Relaxed structures: Cu

In pure Cu, a fraction x of the Cu atoms was replaced by Al. Every composition used one cell of 4 atoms, and the atoms and the lattice relaxed.

AlCu3 (Pm-3m), relaxed in PBEsol (VASP):
{"group": "Pm-3m", "cell": {"a": 3.636}, "sites": [["Al", "1a", 0, 0, 0], ["Cu", "3c", 0, 0.5, 0.5]]}

AlCu3 (Pm-3m), relaxed in PBE (Quantum ESPRESSO):
{"group": "Pm-3m", "cell": {"a": 3.684}, "sites": [["Al", "1a", 0, 0, 0], ["Cu", "3c", 0, 0.5, 0.5]]}

AlCu3 (Pm-3m), relaxed in SCAN (VASP):
{"group": "Pm-3m", "cell": {"a": 3.619}, "sites": [["Al", "1a", 0, 0, 0], ["Cu", "3c", 0, 0.5, 0.5]]}

AlCu3 (Pm-3m), relaxed in PBE+D3 (CP2K):
{"group": "Pm-3m", "cell": {"a": 3.634}, "sites": [["Al", "1a", 0, 0, 0], ["Cu", "3c", 0, 0.5, 0.5]]}

Al (Fm-3m), relaxed in PBE+D3 (CP2K):
{"group": "Fm-3m", "cell": {"a": 4.005}, "sites": [["Al", "4a", 0, 0, 0]]}
